Relaxed structures: PbGe4S5

In PbGe4S5, every Pb atom was replaced by Ca, Zn, Cd or Hg. Each began in the structure of PbGe4S5, and the atoms and the lattice relaxed within its symmetry.

HgGe4S5 (I4/mmm), held on the lattice of PbGe4S5, relaxed in PBEsol (VASP):
{"group": "I4/mmm", "cell": {"a": 3.886, "c": 27.497}, "sites": [["Ge", "4e", 0, 0, 0.1964], ["Ge", "4e", 0, 0, 0.3963], ["Hg", "2a", 0, 0, 0], ["S", "2b", 0, 0, 0.5], ["S", "4e", 0, 0, 0.1057], ["S", "4e", 0, 0, 0.3039]]}
